NiPd2Sb4 (Cm)

This crystal was modelled from Ni3Sb4 (C2/m; itself made from Ni3Sn4 by substitution) by replacing 66.7% of the Ni by Pd in an ordered pattern.

How was it computed?
VASP relaxed the cell in PBEsol, with PBE PAW potentials (Ni, Pd, Sb), a 450 eV cutoff, Gaussian smearing of 0.1 eV. A copy was also relaxed with the machine-learned potential SevenNet-0.

Computing times, on virtual CPUs of a shared server
Method | k-points | One run
PBEsol (VASP) | 9×9×7 | 2.4 min on 4 CPUs
SevenNet-0 | n/a | under 1 s on 1 CPU
One run is the wall time to compute the 7-atom cell from scratch, at fixed geometry with those k-points, plus any analysis of its bands, orbitals and charges, which differs between methods.

The density of states is a broadened average over interpolated bands, and can be 20% or more from the value at the Fermi level itself. The properties listed below are for a state with no moment on Ni.

Where are the atoms?
The crystal is monoclinic, Cm (No. 8), with a = 12.675 Å, b = 4.083 Å, c = 5.741 Å, β = 107.2°. Its sites are Pd 2a (0.0013, 0, 0.996), 2a (0.2267, 0, 0.326); Ni 2a (0.7729, 0, 0.690); Sb 2a (0.4214, 0, 0.681), 2a (0.5759, 0, 0.332), 2a (0.1735, 0, 0.808), 2a (0.8283, 0, 0.166).

What is known of its stability?
At 0 K, SevenNet-0 finds no imaginary vibration in a supercell of 56 atoms. Its PBEsol energy of mixing from Ni3Sb4 and Pd3Sb4 in the C2/m structure is +13 meV/atom.

What does the calculation predict?
Property | PBEsol | SevenNet-0
Formation energy (eV/atom) | −0.296 | −0.331
Volume per atom (Å³) | 20.27 | 21.25
Bulk modulus (GPa) | n/a | 82
Density of states within 0.4 eV of E_F (states/eV per atom) | 0.48 | n/a

It has no band gap in PBEsol, and the states at the Fermi level are mainly Sb p, Pd d and Ni d.